Magnetic moments of EuCoTl (Pnma)

The starting structure is that of DyPdGa (Pnma), with Dy replaced by Eu, Ga replaced by Tl, and Pd replaced by Co.

VASP relaxed the atoms and the lattice in PBE+U, with PBE PAW potentials (Co, Eu, Tl_d), a 520 eV cutoff, Gaussian smearing of 0.1 eV, U = 6 eV on Eu f and 4×6×3 k-points along the computed cell's own vectors. The spins are collinear and spin–orbit coupling is left out, so no moment has an orbital part. An atom's moment is the part within a sphere round it, so the atoms' moments needn't add up to the cell's. In a test, such moments on V to Ni lay typically 0.2 to 0.4 μB from measured ordered moments.

Computing times, on virtual CPUs of a shared server
Method | k-points | Work | Runs | Total CPU time
PBE+U (VASP) | 4×6×3 | 1 cell of 12 atoms, relaxed | 7 | 26 h
A total includes any relaxation, mostly from another method's geometry, and further runs for band edges, spin states, other properties or references, whose cells and meshes can differ.

The PBE+U formation energy is against the pure elements, each relaxed by the same method, and has no fitted corrections. In a test on known compounds, such values lay typically 0.05 eV per atom from measured enthalpies, and over 0.18 in one case of ten.

The crystal is orthorhombic (Pnma). Its 12-atom cell in extended XYZ format, in Å:
12
Lattice="7.5707 0 0 0 4.4323 0 0 0 8.4412" pbc="T T T"
Co 5.922 3.324 1.042
Co 1.648 1.108 7.399
Co 2.137 3.324 3.178
Co 5.434 1.108 5.263
Eu 3.622 1.108 1.533
Eu 3.949 3.324 6.908
Eu 7.407 1.108 2.687
Eu 0.164 3.324 5.754
Tl 6.361 1.108 7.882
Tl 1.209 3.324 0.559
Tl 2.576 1.108 4.779
Tl 4.995 3.324 3.662

Spin moments in μB, in the same order of atoms:
PBE+U: −1.20 −1.20 −1.20 −1.20 6.78 6.78 6.78 6.78 0.03 0.03 0.03 0.03

Property | Method and value
Net spin moment of the 12-atom cell | PBE+U gives 24.73 μB
Formation energy | PBE+U gives 0.111 eV/atom
Volume | PBE+U gives 23.60 Å³ per atom

In PBE+U the state given has antiparallel spins that don't cancel, and no gap or one of under 0.1 eV. Its spins started with sizes of 2.5 μB on Co and 7 μB on Eu. The crystal was first relaxed from a start with the spin of Eu opposed to those of the 3d metals, and two other patterns of signs were then tried at that geometry. Both ended with much the same moments as the first. An order that wasn't tried may lie lower. The relaxation kept the symmetry of the atoms and their starting spins. Any distortions of under 0.02 Å were then averaged out.

As the formation energy is positive, the crystal is unstable against its elements in this method.